Relaxed structures: SbSe

In SbSe, a fraction x of the Se atoms was replaced by S. Every composition used one cell of 12 atoms with 6 of these sites, and the atoms and the lattice relaxed.

SbSe (Cm), relaxed in rev-vdW-DF2 (VASP):
{"group": "Cm", "cell": {"a": 5.709, "b": 14.17, "c": 3.978, "beta": 134.12}, "sites": [["Sb", "4b", 0.4925, 0.3947, 0.9911], ["Se", "4b", 0.4291, 0.1408, 0.9305]]}

SbS (Cm), relaxed in rev-vdW-DF2 (VASP):
{"group": "Cm", "cell": {"a": 5.516, "b": 13.73, "c": 3.819, "beta": 133.66}, "sites": [["S", "4b", 0.4226, 0.1379, 0.9216], ["Sb", "4b", 0.499, 0.3907, 0]]}
